NiIn2O4 (C2)

The starting structure is that of Tl2MoO4 (C2), with Mo replaced by Ni, and Tl replaced by In.

Method
VASP relaxed the atoms and the lattice in PBE+U, with PBE PAW potentials (O, Ni_pv, In_d), a 520 eV cutoff, Gaussian smearing of 0.05 eV, U = 6.2 eV on Ni d and 5×5×4 k-points along the computed cell's own vectors. r2SCAN was run once at that geometry, with no U, from the same starting spins. The spins are collinear and spin–orbit coupling is left out, so no moment has an orbital part. An atom's moment is the part within a sphere round it, so the atoms' moments needn't add up to the cell's. In a test, such moments on V to Ni lay typically 0.2 to 0.4 μB from measured ordered moments. In a test, a search of spin orders like the one below ended with antiparallel spins for three in four known antiferromagnets, and with parallel ones for seven in eight ferromagnets.

Computing times, on virtual CPUs of a shared server
Method | k-points | Work | Runs | Total CPU time
PBE+U (VASP) | 5×5×4 | 1 cell of 14 atoms, relaxed | 7 | 5.6 h
r2SCAN (VASP) | 5×5×4 | 1 cell of 14 atoms, fixed geometry | 1 | 44 min
A total includes any relaxation, mostly from another method's geometry, and further runs for band edges, spin states, other properties or references, whose cells and meshes can differ.

The atoms moved far, or the cell changed much in shape, as it relaxed. So its bonds may not be those of the starting structure. The PBE+U formation energy is against the pure elements, each relaxed by the same method but with no U on Ni. It includes the fitted corrections of Wang et al. (2021) that the Materials Project uses: −0.687 eV for each O and −2.541 eV for each Ni. In a test on known compounds, such values lay typically 0.05 eV per atom from measured enthalpies, and over 0.18 in one case of ten. It doesn't show whether the crystal is stable against other compounds.

Structure
The crystal is monoclinic (C2). Its 14-atom cell in POSCAR format:
NiIn2O4
1.0
4.7502 -2.8275 0.0728
4.7502 2.8275 0.0728
-0.0594 0 6.5232
O Ni In
8 2 4
Direct
0.6927 0.2565 0.7428
0.7435 0.3073 0.2572
0.1026 0.3454 0.9294
0.6546 0.8974 0.0706
0.2517 0.7705 0.7619
0.2295 0.7483 0.2381
0.8773 0.678 0.5451
0.322 0.1227 0.4549
0.2795 0.403 0.6708
0.597 0.7205 0.3292
0.6762 0.6544 0.8155
0.3456 0.3238 0.1845
0.9826 0.0174 0.5
0.9747 0.0253 0

Spin moments in μB, in the same order of atoms:
PBE+U: 0.02 −0.02 0.03 −0.03 0.03 −0.03 0.00 0.00 1.78 −1.78 0.00 0.00 0.00 0.00
r2SCAN: 0.04 −0.04 0.06 −0.06 0.04 −0.04 0.00 0.00 1.64 −1.64 0.00 0.00 0.00 0.00

Results
Property | Method and value
Net spin moment of the 14-atom cell | PBE+U gives 0.00 μB, r2SCAN gives 0.00 μB
Formation energy | PBE+U gives −1.669 eV/atom
Volume | PBE+U gives 12.52 Å³ per atom

In PBE+U the state given has antiparallel spins that cancel, and a gap at the computed k-points. Its spins started with sizes of 3 μB on Ni. The crystal was first relaxed from a start with parallel spins, and two other patterns of signs were then tried at that geometry. The lower lay 8 meV per atom of Ni below the first state, so it was relaxed in its turn and is the one given. The first had parallel spins, with a net moment of 4.00 μB for this cell. So small a difference leaves the true order open. The relaxation kept the symmetry of the atoms and their starting spins. Any distortions of under 0.02 Å were then averaged out.